Relaxed structures: HfTiO4

One point defect at a time was put into HfTiO4: O vacancy (site 1 of 4); O vacancy (site 2 of 4); Hf vacancy. The perfect cell has 36 atoms. Its lattice was held, and the atoms relaxed.

HfTiO4 (C2/m), relaxed in PBE:
{"group": "C2/m", "cell": {"a": 12.731, "b": 3.881, "c": 6.848, "beta": 106.81}, "sites": [["Hf", "4i", 0.1966, 0, 0.2794], ["O", "4i", 0.0549, 0, 0.3673], ["O", "4i", 0.1327, 0.5, 0.6973], ["O", "4i", 0.1333, 0, 0.9831], ["O", "4i", 0.2426, 0.5, 0.3542], ["Ti", "4i", 0.0959, 0, 0.7062]]}

A neutral O vacancy (site 1 of 4) in HfTiO4 (C2/m), 36-atom cell, relaxed in PBE:
35
Lattice="1.9878 -3.8807 -6.5527 -4.3776 1.9404 -6.5595 6.3654 5.8211 0.0067" pbc="T T T"
O 1.687 1.94 -11.156
Ti 2.156 3.856 -11.186
O -0.031 0.001 -10.796
O 2.01 0.007 -8.962
O 2.057 3.896 -9.039
O -0.442 -1.94 -8.924
O -0.398 1.934 -8.86
O -2.101 -0.002 -8.544
Ti 3.795 0.046 -8.476
O 4.288 1.924 -8.537
Ti 3.809 3.931 -8.477
Hf 0.042 0.002 -8.392
Hf 6.421 1.943 -8.357
Hf 0.074 3.88 -8.408
O 3.707 0.014 -6.654
O -2.715 1.925 -6.642
O 3.712 3.82 -6.637
O 0.243 -0.005 -6.45
O 0.301 3.864 -6.455
O 6.804 1.964 -6.439
Hf 3.918 0.002 -4.719
Hf -2.432 1.931 -4.71
Hf 3.923 3.867 -4.712
Ti 0.172 -0.039 -4.63
O -0.352 1.944 -4.585
Ti 0.178 3.872 -4.646
O 6.068 3.878 -4.575
O 4.339 1.934 -4.168
O 4.351 5.812 -4.229
O 1.947 0.002 -4.144
O 1.949 3.857 -4.129
O 0.027 0.039 -2.427
O 3.999 3.887 -2.283
Ti 1.798 0.054 -1.904
O 2.311 1.931 -1.947

A neutral Hf vacancy in HfTiO4 (C2/m), 36-atom cell, spin-polarized, relaxed in PBE:
35
Lattice="1.9878 -3.8807 -6.5527 -4.3776 1.9404 -6.5595 6.3654 5.8211 0.0067" pbc="T T T"
O 1.998 1.829 -11.251
O 0.082 0.017 -10.791
O 4.018 3.97 -10.707
O 2.075 3.708 -9.2
O -0.577 1.867 -8.981
O -0.312 -1.977 -8.94
O 2.037 0.04 -8.92
Ti 3.711 3.831 -8.561
O -2.145 -0.092 -8.477
Hf -0.048 0.002 -8.399
O 4.268 1.954 -8.385
Ti 3.962 -0.189 -8.337
Hf 6.445 1.908 -8.341
O -2.636 1.983 -6.685
O 3.704 3.825 -6.661
O 3.857 -0.191 -6.557
O 0.208 -0.008 -6.46
O 6.729 1.931 -6.423
O 0.2 4.995 -5.821
Hf -2.438 1.944 -4.754
Ti 0.107 -0.019 -4.664
Hf 3.803 0.014 -4.554
O -0.278 1.927 -4.632
O 4.53 1.87 -4.601
Ti 6.58 2.142 -4.586
Hf 3.929 3.801 -4.626
O 6.097 3.913 -4.557
O 4.365 5.807 -4.397
O 1.95 3.71 -4.268
O 1.889 0.023 -4.247
Ti 0.18 3.651 -4.221
O 0.006 -0.076 -2.495
O 3.827 3.939 -2.432
O 1.948 1.909 -2.087
Ti 1.823 0.074 -1.936
